Relaxed structures: NbMoTe4

Biaxial strain was applied to NbMoTe4 in the (0001) plane. Positive strain is tensile. The atoms and the rest of the lattice relaxed, so that the only stress is the imposed one.

NbMoTe4 (P-3m1), -1% biaxial strain in the (0001) plane, relaxed in r2SCAN+rVV10 (VASP):
{"group": "P-3m1", "cell": {"a": 3.581, "c": 28.303}, "sites": [["Mo", "2d", "1/3", "2/3", 0.1247], ["Nb", "2d", "1/3", "2/3", 0.626], ["Te", "2d", "1/3", "2/3", 0.3081], ["Te", "2d", "1/3", "2/3", 0.4398], ["Te", "2d", "1/3", "2/3", 0.8123], ["Te", "2d", "1/3", "2/3", 0.9383]]}

NbMoTe4 (P-3m1), -1% biaxial strain in the (0001) plane, relaxed in rev-vdW-DF2 (VASP):
{"group": "P-3m1", "cell": {"a": 3.564, "c": 27.929}, "sites": [["Mo", "2d", "1/3", "2/3", 0.1251], ["Nb", "2d", "1/3", "2/3", 0.6258], ["Te", "2d", "1/3", "2/3", 0.3068], ["Te", "2d", "1/3", "2/3", 0.4416], ["Te", "2d", "1/3", "2/3", 0.8104], ["Te", "2d", "1/3", "2/3", 0.9395]]}

NbMoTe4 (P-3m1), +1% biaxial strain in the (0001) plane, relaxed in r2SCAN+rVV10 (VASP):
{"group": "P-3m1", "cell": {"a": 3.653, "c": 27.93}, "sites": [["Mo", "2d", "1/3", "2/3", 0.1248], ["Nb", "2d", "1/3", "2/3", 0.6261], ["Te", "2d", "1/3", "2/3", 0.3083], ["Te", "2d", "1/3", "2/3", 0.4396], ["Te", "2d", "1/3", "2/3", 0.8123], ["Te", "2d", "1/3", "2/3", 0.9382]]}

NbMoTe4 (P-3m1), +1% biaxial strain in the (0001) plane, relaxed in rev-vdW-DF2 (VASP):
{"group": "P-3m1", "cell": {"a": 3.636, "c": 27.544}, "sites": [["Mo", "2d", "1/3", "2/3", 0.125], ["Nb", "2d", "1/3", "2/3", 0.626], ["Te", "2d", "1/3", "2/3", 0.3069], ["Te", "2d", "1/3", "2/3", 0.4413], ["Te", "2d", "1/3", "2/3", 0.8105], ["Te", "2d", "1/3", "2/3", 0.9396]]}

NbMoTe4 (P-3m1), +2% biaxial strain in the (0001) plane, relaxed in r2SCAN+rVV10 (VASP):
{"group": "P-3m1", "cell": {"a": 3.689, "c": 27.722}, "sites": [["Mo", "2d", "1/3", "2/3", 0.1248], ["Nb", "2d", "1/3", "2/3", 0.6261], ["Te", "2d", "1/3", "2/3", 0.3083], ["Te", "2d", "1/3", "2/3", 0.4396], ["Te", "2d", "1/3", "2/3", 0.8123], ["Te", "2d", "1/3", "2/3", 0.9382]]}

NbMoTe4 (P-3m1), +2% biaxial strain in the (0001) plane, relaxed in rev-vdW-DF2 (VASP):
{"group": "P-3m1", "cell": {"a": 3.672, "c": 27.393}, "sites": [["Mo", "2d", "1/3", "2/3", 0.1247], ["Nb", "2d", "1/3", "2/3", 0.6261], ["Te", "2d", "1/3", "2/3", 0.307], ["Te", "2d", "1/3", "2/3", 0.441], ["Te", "2d", "1/3", "2/3", 0.8109], ["Te", "2d", "1/3", "2/3", 0.9397]]}

NbMoTe4 (P-3m1), +2% biaxial strain in the (0001) plane, other dimensions held, relaxed in r2SCAN+rVV10 (VASP):
{"group": "P-3m1", "cell": {"a": 3.689, "c": 28.129}, "sites": [["Mo", "2d", "1/3", "2/3", 0.1248], ["Nb", "2d", "1/3", "2/3", 0.6261], ["Te", "2d", "1/3", "2/3", 0.3091], ["Te", "2d", "1/3", "2/3", 0.4388], ["Te", "2d", "1/3", "2/3", 0.8131], ["Te", "2d", "1/3", "2/3", 0.9374]]}

NbMoTe4 (P-3m1), +2% biaxial strain in the (0001) plane, other dimensions held, relaxed in rev-vdW-DF2 (VASP):
{"group": "P-3m1", "cell": {"a": 3.672, "c": 27.719}, "sites": [["Mo", "2d", "1/3", "2/3", 0.1252], ["Nb", "2d", "1/3", "2/3", 0.6259], ["Te", "2d", "1/3", "2/3", 0.3077], ["Te", "2d", "1/3", "2/3", 0.4405], ["Te", "2d", "1/3", "2/3", 0.8111], ["Te", "2d", "1/3", "2/3", 0.9386]]}
